Relaxed structures: BN

Biaxial strain was applied to a sheet of BN in its plane. Positive strain is tensile. Only the atoms relaxed in the strained cells.

A sheet of BN, +1% biaxial strain in its plane, relaxed in PBE (GPAW):
2
Lattice="2.5366 0 0 -1.2683 2.1967 0 0 0 13" pbc="T T F"
B 0 0 6.5
N 0 1.464 6.5

A sheet of BN, +2% biaxial strain in its plane, relaxed in PBE (GPAW):
2
Lattice="2.5617 0 0 -1.2808 2.2185 0 0 0 13" pbc="T T F"
B 0 0 6.5
N 0 1.479 6.5

A sheet of BN, +3% biaxial strain in its plane, relaxed in PBE (GPAW):
2
Lattice="2.5868 0 0 -1.2934 2.2402 0 0 0 13" pbc="T T F"
B 0 0 6.5
N 0 1.493 6.5
